Relaxed structures: TiMoSi4

A uniaxial stress strained TiMoSi4 along [001]. Positive strain is tensile. Indices refer to the conventional cell of the ordered crystal (F222). The atoms and the rest of the lattice relaxed, so that the only stress is the imposed one.

TiMoSi4 (F222), +1.5% uniaxial strain along [001], relaxed in PBE (VASP):
{"group": "F222", "cell": {"a": 4.676, "b": 8.238, "c": 8.689}, "sites": [["Mo", "4d", 0.25, 0.25, 0.75], ["Si", "8f", 0, 0.1531, 0], ["Si", "8i", 0.25, 0.09, 0.25], ["Ti", "4b", 0, 0, 0.5]]}

TiMoSi4 (F222), +3% uniaxial strain along [001], relaxed in PBE (VASP):
{"group": "F222", "cell": {"a": 4.662, "b": 8.19, "c": 8.817}, "sites": [["Mo", "4d", 0.25, 0.25, 0.75], ["Si", "8f", 0, 0.1535, 0], ["Si", "8i", 0.25, 0.0896, 0.25], ["Ti", "4b", 0, 0, 0.5]]}

TiMoSi4 (F222), +4.5% uniaxial strain along [001], relaxed in PBE (VASP):
{"group": "F222", "cell": {"a": 4.651, "b": 8.144, "c": 8.945}, "sites": [["Mo", "4d", 0.25, 0.25, 0.75], ["Si", "8f", 0, 0.154, 0], ["Si", "8i", 0.25, 0.0891, 0.25], ["Ti", "4b", 0, 0, 0.5]]}

TiMoSi4 (F222), +4.5% uniaxial strain along [001], other dimensions held, relaxed in PBE (VASP):
{"group": "F222", "cell": {"a": 4.691, "b": 8.286, "c": 8.945}, "sites": [["Mo", "4d", 0.25, 0.25, 0.75], ["Si", "8f", 0, 0.1528, 0], ["Si", "8i", 0.25, 0.0903, 0.25], ["Ti", "4b", 0, 0, 0.5]]}
